Crystal record: Lu2TeS (P63/mmc)

This crystal was derived from Y2TeS (P63/mmc; itself a constructed crystal) by relaxing it anew from a structure of space group R-3m, then replacing Y by Lu, then relaxing it anew from a structure of space group P63/mmc.

How was it computed?
The geometry is from r2SCAN (our DFT code, 500 eV cutoff) under symmetry constraints. Values from PBEsol (our DFT code) and the machine-learned potential PET-OMat-S follow a separate relaxation.

Computing times, on virtual CPUs of a shared AMD EPYC server
Method | k-points | One run
r2SCAN (our DFT code) | 12×12×3 | 46 s on 1 CPU
PBEsol (our DFT code) | 12×12×3 | 39 s on 1 CPU
LAK (VASP) | 12×12×3 | not given
SCAN+rVV10 (VASP) | 12×12×3 | not given
PET-OMat-S | n/a | under 1 s on 1 CPU
One run is the wall time to compute the 8-atom cell from scratch, at fixed geometry with those k-points, plus any analysis of its bands, orbitals and charges, which differs between methods.

The formation energy's elemental references include the S8 molecule. The density of states is a broadened average over interpolated bands, and can be 20% or more from the value at the Fermi level itself.

What does the calculation predict?
Property | Method and value
Formation energy (eV/atom) | r2SCAN gives −1.751, PBEsol gives −1.627, PET-OMat-S gives −1.554
Volume per atom (Å³) | r2SCAN gives 22.87, PBEsol gives 22.04, PET-OMat-S gives 23.15
Bulk modulus (GPa) | r2SCAN gives 87, PBEsol gives 90, PET-OMat-S gives 83
Density of states at E_F (states/eV per atom) | r2SCAN gives 0.23, PBEsol gives 0.22
Shear modulus (GPa) | r2SCAN gives 48, PBEsol gives 50, PET-OMat-S gives 41

It has no band gap in r2SCAN, and the states at the Fermi level are mainly Lu d.

What is known of its stability?
At 0 K, PBEsol finds no imaginary vibration at the zone centre.

Where are the atoms?
The crystal is hexagonal (P63/mmc). Its primitive cell in extended XYZ format, in Å:
8
Lattice="3.9451 0 0 -1.9725 3.4165 0 0 0 13.573" pbc="T T T"
S 0 0 0
S 0 0 6.786
Lu 0 2.278 8.164
Lu 1.973 1.139 5.409
Lu 1.973 1.139 1.377
Lu 0 2.278 12.196
Te 0 2.278 3.393
Te 1.973 1.139 10.18